Crystal record: CeAsO4 (I41/a)

This crystal was derived from SmAsO4 (I41/a) by replacing Sm by Ce.

VASP relaxed the cell in PBEsol, with PBE PAW potentials (O, As, Ce), a 520 eV cutoff, Gaussian smearing of 0.1 eV. A copy was also relaxed with the machine-learned potential MACE-MPA-0.

Computing times, on virtual CPUs of a shared server
Method | k-points | One run
PBEsol (VASP) | 7×7×7 | 2.1 min on 8 CPUs
r2SCAN (VASP) | 7×7×7 | 15 min on 4 CPUs
MACE-MPA-0 | n/a | under 1 s on 1 CPU
One run is the wall time to compute the 12-atom cell from scratch, at fixed geometry with those k-points, plus any analysis of its bands, orbitals and charges, which differs between methods.

PBEsol often misses the gap of magnetic compounds like this one. PBEsol: Without U the 4f levels lie too near the Fermi level. Bulk CeAsO4 was computed with parallel spins. At its relaxed geometry under PBEsol, one antiparallel start ends about 40 meV per magnetic atom higher, and no other order was tried.

The crystal is tetragonal (I41/a). Its primitive cell in extended XYZ format, in Å:
12
Lattice="5.1544 0 0 0 0 -5.1544 -2.5772 5.7438 2.5772" pbc="T T T"
O 1.844 0.911 -1.303
O -1.275 3.783 -3.311
O 1.275 3.783 -1.844
O 3.311 0.911 -3.852
O -0.733 1.961 -1.303
O -1.275 4.833 -0.733
O 1.275 4.833 0.733
O 0.733 1.961 -3.852
As 2.577 0 -2.577
As 0 2.872 -2.577
Ce 0 0 0
Ce 2.577 2.872 0

Formation energy (eV/atom): PBEsol gives −2.336, MACE-MPA-0 gives −2.426
Spin moment per atom (μB): PBEsol gives 0.17
Volume per atom (Å³): PBEsol gives 12.72, MACE-MPA-0 gives 13.27

It has no band gap in PBEsol, and the states at the Fermi level are mainly Ce f. r2SCAN in the program VASP disagrees on the band gap, giving 0.68 eV.

The measured lattice constant a is 5.146 Å (Metzger et al., 2016), while PBEsol gives 5.154 Å. The measured lattice constant c is 11.7544 Å (Metzger et al., 2016), while PBEsol gives 11.488 Å. The measured volume per atom is 12.97 Å³ (Metzger et al., 2016), while PBEsol gives 12.72 Å³.

At 0 K, MACE-MPA-0 finds no imaginary vibration in a supercell of 48 atoms.